Relaxed structures: HfSn3O8

In HfSn3O8 at 3 GPa, every Hf atom was replaced by Ti or Zr. Each began in the structure of HfSn3O8, and the atoms and the lattice relaxed at 3 GPa within its symmetry.

TiSn3O8 (Fmm2), at 3 GPa, relaxed in PBEsol (VASP):
{"group": "Fmm2", "cell": {"a": 6.234, "b": 14.782, "c": 13.848}, "sites": [["O", "8b", 0.25, 0.25, 0.4774], ["O", "8c", 0, 0.0962, 0.8967], ["O", "8c", 0, 0.1215, 0.1259], ["O", "8d", 0.237, 0, 0.7487], ["Sn", "4a", 0, 0, 0.1786], ["Sn", "8c", 0, 0.1799, 0.0017], ["Ti", "4a", 0, 0, 0.8205]]}

ZrSn3O8 (Fmm2), at 3 GPa, relaxed in PBEsol (VASP):
{"group": "Fmm2", "cell": {"a": 6.363, "b": 14.635, "c": 14.704}, "sites": [["O", "8b", 0.25, 0.25, 0.0102], ["O", "8c", 0, 0.1039, 0.1023], ["O", "8c", 0, 0.1196, 0.8813], ["O", "8d", 0.2495, 0, 0.2551], ["Sn", "4a", 0, 0, 0.826], ["Sn", "8c", 0, 0.1804, 0.9972], ["Zr", "4a", 0, 0, 0.1818]]}
